Relaxed structures: AlGaAs2

One point defect at a time was put into AlGaAs2: Al vacancy; As vacancy. The perfect cell has 32 atoms. Its lattice was held, and the atoms relaxed.

AlGaAs2 (P-4m2), relaxed in PBE (GPAW):
{"group": "P-4m2", "cell": {"a": 4.071, "c": 5.741}, "sites": [["Al", "1c", 0.5, 0.5, 0.5], ["As", "2g", 0, 0.5, 0.2524], ["Ga", "1a", 0, 0, 0]]}

A neutral Al vacancy in AlGaAs2 (P-4m2), 32-atom cell, spin-polarized, relaxed in PBE (GPAW):
{"group": "I-42m", "cell": {"a": 11.514, "c": 11.481}, "sites": [["Al", "2b", 0, 0, 0.5], ["Al", "4c", 0, 0.5, 0], ["Al", "8i", 0.2472, 0.2472, 0.0015], ["As", "8i", 0.1171, 0.1171, 0.116], ["As", "8i", 0.1257, 0.1257, 0.6248], ["As", "16j", 0.1255, 0.3741, 0.8755], ["Ga", "16j", 0.0019, 0.2467, 0.2467]]}

A neutral As vacancy in AlGaAs2 (P-4m2), 32-atom cell, spin-polarized, relaxed in PBE (GPAW):
{"group": "Fmm2", "cell": {"a": 16.283, "b": 16.283, "c": 11.481}, "sites": [["Al", "8d", 0.1249, 0, 0.3691], ["Al", "8d", 0.1258, 0, 0.8772], ["Al", "16e", 0.1232, 0.2473, 0.8744], ["As", "4a", 0, 0, 0.7512], ["As", "8b", 0.25, 0.25, 0.2503], ["As", "8c", 0, 0.2493, 0.2489], ["As", "8d", 0.25, 0, 0.2468], ["As", "16e", 0.1211, 0.1234, 0.0032], ["As", "16e", 0.1232, 0.1249, 0.4938], ["Ga", "8c", 0, 0.1086, 0.149], ["Ga", "8c", 0, 0.1248, 0.6238], ["Ga", "16e", 0.2492, 0.1252, 0.1205]]}
